Crystal record: Mn2FeAl3 (P4/mmm)

The starting structure is a calculated one from the Alexandria database (agm005792008).

Structure relaxed by PBEsol in our DFT code. Also run on that structure: the hybrid HSE06 (our DFT code) and r2SCAN (VASP). Relaxed separately: the machine-learned potential SevenNet-0.

Computing times, on virtual CPUs of a shared AMD EPYC server
Method | k-points | One run
PBEsol (our DFT code) | 14×14×5 | 60 s on 1 CPU
r2SCAN (VASP) | 14×14×5 | not given
v2-sregTM (VASP) | 14×14×5 | not given
HSE06 (our DFT code) | 13×13×5 | 42 s on 12 CPUs
SevenNet-0 | n/a | under 1 s on 1 CPU
PBEsol+DMFT (w2dynamics) | 12×12×4 | not given
One run is the wall time to compute the 6-atom cell from scratch, at fixed geometry with those k-points, plus any analysis of its bands, orbitals and charges, which differs between methods. DMFT's k-points and times are for primitive cells, which can have fewer atoms, and one run covers its bands and all the iterations of its loop.

The formation energy's elemental references include antiferromagnetic fcc Mn. HSE06 tends to make a metal's bands too wide and its moments too large, so a GGA is often nearer to measurement. The density of states is a broadened average over interpolated bands, and can be 20% or more from the value at the Fermi level itself. The spins were started parallel, and another order may lie lower.

{"space_group": "P4/mmm (No. 123)", "abc_angstrom": [2.834, 2.834, 9.072], "angles": [90, 90, 90], "sites": [["Al", "1d", 0.5, 0.5, 0.5], ["Al", "2h", 0.5, 0.5, 0.1516], ["Mn", "2g", 0, 0, 0.3278], ["Fe", "1a", 0, 0, 0]]}

Formation energy (eV/atom): PBEsol gives −0.274, SevenNet-0 gives −0.317
Spin moment per atom (μB): PBEsol gives 0.69, HSE06 gives 1.16, r2SCAN gives 0.77
Volume per atom (Å³): PBEsol gives 12.14, SevenNet-0 gives 12.29
Bulk modulus (GPa): PBEsol gives 166, SevenNet-0 gives 150
Density of states at E_F (states/eV per atom): PBEsol gives 0.72, HSE06 gives 0.29, r2SCAN gives 0.61
Shear modulus (GPa): PBEsol gives 97, SevenNet-0 gives 64
Debye temperature from elasticity (K): PBEsol gives 598, SevenNet-0 gives 489
Highest phonon at Γ (cm⁻¹): PBEsol gives 364, SevenNet-0 gives 297

It has no band gap in PBEsol, and the states at the Fermi level are mainly Mn d and Fe d. It has none in HSE06 either. Dynamical mean-field theory (PBEsol+DMFT in w2dynamics; U = 6.6 eV and J = 0.82 eV on Fe d; U = 6 eV and J = 0.76 eV on Mn d) describes the paramagnet at 600 K. Such results depend on U and J. The paramagnet is a bad metal, in which d electrons of Mn scatter too strongly to form quasiparticles, so it has no mass enhancement. It has unscreened d moments of up to 2.1 μB.

At 0 K, PBEsol finds no imaginary vibration at the zone centre.